Tetragonal Mg2Sc2Cu3Zn from first principles

Mg2Sc2Cu3Zn was modelled from Mg2Sc2Au3Zn (P-4m2) by replacing Au by Cu.

Method
The geometry is from r2SCAN (500 eV cutoff) under symmetry constraints. Values from the hybrid HSE06, PBEsol and the machine-learned potential PET-OMat-S follow a separate relaxation.

Computing times, on virtual CPUs of a shared AMD EPYC server
Method | k-points | One run
r2SCAN | 8×8×6 | 86 s on 1 CPU
PBEsol | 8×8×6 | 53 s on 1 CPU
r2SCAN+SOC | 8×8×6 | 1.9 min on 2 CPUs
HSE06 | 7×7×5 | 63 s on 6 CPUs
HSE12s | 7×7×5 | 69 s on 6 CPUs
PET-OMat-S | n/a | under 1 s on 1 CPU
One run is the wall time to compute the 8-atom cell from scratch, at fixed geometry with those k-points, plus any analysis of its bands, orbitals and charges, which differs between methods.

The resistivity is only the part that phonons cause in a perfect, ordered crystal, by the Boltzmann equation with harmonic phonons and no thermal expansion. In tests, half of 74 compounds measured 1.1 to 2 times r2SCAN's value, or 1.2 to 2.1 times PBEsol's, in part from their defects. A quarter measured more, carbides often several times as much, and a few about a third less than was computed. The mean over directions is the inverse of the mean conductivity, and is near a polycrystal's value. HSE06 tends to make a metal's bands too wide and its moments too large, so a GGA is often nearer to measurement. The density of states is a broadened average over interpolated bands, and can be 20% or more from the value at the Fermi level itself.

Structure
The crystal is tetragonal, P-4m2 (No. 115), with a = 4.520 Å, c = 6.396 Å. Its sites are Mg 2g (1/2, 0, 0.247); Sc 2g (0, 1/2, 0.244); Zn 1d (0, 0, 1/2); Cu 1a (0, 0, 0), 1b (1/2, 1/2, 0), 1c (1/2, 1/2, 1/2).

Stability
At 0 K, r2SCAN finds no imaginary vibration in a supercell of 144 atoms.

Properties
Property | r2SCAN | HSE06 | PBEsol | PET-OMat-S
Formation energy (eV/atom) | −0.238 | −0.229 | −0.227 | −0.234
Volume per atom (Å³) | 16.33 | 16.84 | 16.02 | 16.67
Resistivity from phonons at 300 K (mean over directions), in μΩ cm | 18.0 | n/a | 18.4 | n/a
Bulk modulus (GPa) | n/a | n/a | 85 | 74
Density of states at E_F (states/eV per atom) | 0.58 | 0.54 | 0.63 | n/a
Shear modulus (GPa) | n/a | n/a | 43 | 33

It has no band gap in r2SCAN. It has none in HSE06 or HSE12s either.